Relaxed structures: Mn2V2O7

In Mn2V2O7, one Mn atom in 6 was replaced by Fe, Cu or In. All runs used one cell of 33 atoms, in which the atoms and the lattice relaxed.

Fe substituting for Mn in Mn2V2O7 (C2/m), 1 in 6, spin-polarized, not the ground state, relaxed in PBE:
{"group": "C2", "cell": {"a": 13.063, "b": 8.73, "c": 7.262, "beta": 91.8}, "sites": [["Fe", "2b", 0, 0.8143, 0.5], ["Mn", "2b", 0, 0.1871, 0.5], ["Mn", "4c", 0.1651, 0.6869, 0.8329], ["Mn", "4c", 0.1659, 0.315, 0.8338], ["O", "2a", 0, 0.9982, 0], ["O", "4c", 0.0026, 0.6655, 0.7157], ["O", "4c", 0.0081, 0.3352, 0.7186], ["O", "4c", 0.0671, 0.0019, 0.3559], ["O", "4c", 0.1007, 0.5018, 0.9786], ["O", "4c", 0.1518, 0.834, 0.6133], ["O", "4c", 0.1595, 0.1665, 0.6153], ["O", "4c", 0.1704, 0.4917, 0.3331], ["O", "4c", 0.1737, 0.166, 0.0506], ["O", "4c", 0.1756, 0.8356, 0.0497], ["O", "4c", 0.2338, 0.5014, 0.6883], ["V", "4c", 0.0535, 0.4996, 0.2074], ["V", "4c", 0.1167, 0.0002, 0.1279], ["V", "4c", 0.2133, 0.999, 0.5363]]}

Cu substituting for Mn in Mn2V2O7 (C2/m), 1 in 6, spin-polarized, not the ground state, relaxed in PBE:
{"group": "C2", "cell": {"a": 14.217, "b": 8.425, "c": 7.255, "beta": 95.89}, "sites": [["Cu", "2b", 0, 0.194, 0.5], ["Mn", "2b", 0, 0.8236, 0.5], ["Mn", "4c", 0.1463, 0.3175, 0.1759], ["Mn", "4c", 0.188, 0.689, 0.1592], ["O", "2a", 0, 0.0517, 0], ["O", "4c", 0.0142, 0.3382, 0.2811], ["O", "4c", 0.022, 0.6643, 0.698], ["O", "4c", 0.0624, 0.0071, 0.6521], ["O", "4c", 0.1075, 0.5054, 0.0146], ["O", "4c", 0.1542, 0.8489, 0.9684], ["O", "4c", 0.1549, 0.8256, 0.3792], ["O", "4c", 0.1688, 0.4478, 0.6644], ["O", "4c", 0.1765, 0.1803, 0.9507], ["O", "4c", 0.1796, 0.156, 0.365], ["O", "4c", 0.2304, 0.494, 0.3159], ["V", "4c", 0.0666, 0.4902, 0.7771], ["V", "4c", 0.1026, 0.0181, 0.8865], ["V", "4c", 0.2281, 0.9828, 0.4462]]}

In substituting for Mn in Mn2V2O7 (C2/m), 1 in 6, spin-polarized, not the ground state, relaxed in PBE:
{"group": "C2", "cell": {"a": 13.073, "b": 8.84, "c": 7.302, "beta": 92.33}, "sites": [["In", "2b", 0, 0.8124, 0.5], ["Mn", "2b", 0, 0.1878, 0.5], ["Mn", "4c", 0.1678, 0.3139, 0.8315], ["Mn", "4c", 0.168, 0.6855, 0.8367], ["O", "2a", 0, 0.0006, 0], ["O", "4c", 0.0077, 0.3307, 0.719], ["O", "4c", 0.0127, 0.6623, 0.7284], ["O", "4c", 0.0682, 0.0044, 0.3551], ["O", "4c", 0.1008, 0.4945, 0.9794], ["O", "4c", 0.1607, 0.1668, 0.6152], ["O", "4c", 0.1616, 0.8365, 0.6172], ["O", "4c", 0.1633, 0.5032, 0.3377], ["O", "4c", 0.1747, 0.8362, 0.0502], ["O", "4c", 0.1761, 0.1642, 0.0462], ["O", "4c", 0.2336, 0.5016, 0.6904], ["V", "4c", 0.0488, 0.4945, 0.2022], ["V", "4c", 0.1182, 0.0014, 0.1253], ["V", "4c", 0.2185, 0.0037, 0.5374]]}
